SrAg4 (I4/mmm)

This crystal was derived from SrMg4 (I4/m) by replacing Mg by Ag.

How was it computed?
r2SCAN: meta-GGA DFT (our DFT code), gave the structure
HSE06: hybrid DFT (our DFT code), relaxed for itself

Computing times, on virtual CPUs of a shared Intel Xeon server
Method | k-points | One run
r2SCAN (our DFT code) | 9×9×9 | 57 s on 1 CPU
r2SCAN+rVV10 (our DFT code) | 9×9×9 | 46 s on 1 CPU
TM (VASP) | 9×9×9 | not given
HSE06 (our DFT code) | 7×7×7 | 45 s on 6 CPUs
HSE12 (our DFT code) | 7×7×7 | 61 s on 6 CPUs
One run is the wall time to compute the 5-atom cell from scratch, at fixed geometry with those k-points, plus any analysis of its bands, orbitals and charges, which differs between methods.

The plasma energy is the unscreened one, from the bands' slopes on the Fermi surface, which was sampled on a fine grid of its own, and not on the k-mesh. It is not the plasmon's energy, which is shifted by transitions between bands. Among metals that have been measured, Drude fits to optical data mostly come within 10% of such values for simple and noble metals. They are up to about 40% lower for transition metals and their compounds, and lower still for strongly correlated ones. The mean over directions is a root mean square. The product ρλ of resistivity and mean free path follows from the Fermi surface alone, which was sampled on a fine grid of its own, and not on the k-mesh. It assumes one mean free path λ for all electrons, and gives neither ρ nor λ by itself. The smaller it is, the less resistivity a thin film's or wire's surfaces add. As a guide to real films it is rough: among metals that have been measured, fits to resistivity against thickness match it for some, and are larger for most, at times tenfold. The mean over directions is a harmonic one. HSE06 tends to make a metal's bands too wide and its moments too large, so a GGA is often nearer to measurement.

Where are the atoms?
The crystal is tetragonal, I4/mmm (No. 139), with a = 6.652 Å, c = 5.040 Å. Its sites are Ag 8j (0.199, 1/2, 0); Sr 2a (0, 0, 0).

What is known of its stability?
At 0 K, PBEsol in our DFT code finds no imaginary vibration in a supercell of 40 atoms.

What does the calculation predict?
Property | Method and value
Formation energy (eV/atom) | r2SCAN gives −0.119, HSE06 gives −0.116
Volume per atom (Å³) | r2SCAN gives 22.30, HSE06 gives 23.06
Drude plasma energy (mean over directions), in eV | r2SCAN gives 5.81
Resistivity times mean free path, ρλ (mean over directions), in 10⁻¹⁶ Ω m² | r2SCAN gives 14.2

It has no band gap in r2SCAN. It has none in HSE06 or HSE12 either.